Relaxed structures: CaLu2S3

In CaLu2S3, every Lu atom was replaced by Pr or Er. Each began in the structure of CaLu2S3, and the atoms and the lattice relaxed within its symmetry.

CaLu2S3 (P-3m1), relaxed in PBEsol (VASP):
{"group": "P-3m1", "cell": {"a": 3.82, "c": 9.383}, "sites": [["Ca", "1a", 0, 0, 0], ["Lu", "2d", "1/3", "2/3", 0.3451], ["S", "1b", 0, 0, 0.5], ["S", "2d", "1/3", "2/3", 0.8219]]}

CaLu2S3 (P-3m1), relaxed in PBEsol+U+D3(BJ)-ATM (our DFT code):
{"group": "P-3m1", "cell": {"a": 3.775, "c": 9.279}, "sites": [["Ca", "1a", 0, 0, 0], ["Lu", "2d", "1/3", "2/3", 0.3442], ["S", "1b", 0, 0, 0.5], ["S", "2d", "1/3", "2/3", 0.8229]]}

CaLu2S3 (P-3m1), relaxed in r2SCAN (our DFT code):
{"group": "P-3m1", "cell": {"a": 3.858, "c": 9.467}, "sites": [["Ca", "1a", 0, 0, 0], ["Lu", "2d", "1/3", "2/3", 0.3467], ["S", "1b", 0, 0, 0.5], ["S", "2d", "1/3", "2/3", 0.8216]]}

CaPr2S3 (P-3m1), spin-polarized, relaxed in PBEsol+U+D3(BJ)-ATM (our DFT code):
{"group": "P-3m1", "cell": {"a": 4.018, "c": 10.125}, "sites": [["Ca", "1a", 0, 0, 0], ["Pr", "2d", "1/3", "2/3", 0.3284], ["S", "1b", 0, 0, 0.5], ["S", "2d", "1/3", "2/3", 0.8451]]}

CaPr2S3 (P-3m1), spin-polarized, relaxed in r2SCAN (our DFT code):
{"group": "P-3m1", "cell": {"a": 4.07, "c": 10.211}, "sites": [["Ca", "1a", 0, 0, 0], ["Pr", "2d", "1/3", "2/3", 0.3328], ["S", "1b", 0, 0, 0.5], ["S", "2d", "1/3", "2/3", 0.841]]}

CaEr2S3 (P-3m1), spin-polarized, relaxed in r2SCAN (our DFT code):
{"group": "P-3m1", "cell": {"a": 3.961, "c": 9.711}, "sites": [["Ca", "1a", 0, 0, 0], ["Er", "2d", "1/3", "2/3", 0.3365], ["S", "1b", 0, 0, 0.5], ["S", "2d", "1/3", "2/3", 0.829]]}

CaPr2S3 (P-3m1), held on the lattice of CaLu2S3, spin-polarized, relaxed in PBEsol (VASP):
{"group": "P-3m1", "cell": {"a": 3.82, "c": 9.383}, "sites": [["Ca", "1a", 0, 0, 0], ["Pr", "2d", "1/3", "2/3", 0.3338], ["S", "1b", 0, 0, 0.5], ["S", "2d", "1/3", "2/3", 0.8389]]}

CaPr2S3 (P-3m1), held on the lattice of CaLu2S3, spin-polarized, relaxed in r2SCAN (our DFT code):
{"group": "P-3m1", "cell": {"a": 3.858, "c": 9.467}, "sites": [["Ca", "1a", 0, 0, 0], ["Pr", "2d", "1/3", "2/3", 0.3313], ["S", "1b", 0, 0, 0.5], ["S", "2d", "1/3", "2/3", 0.843]]}
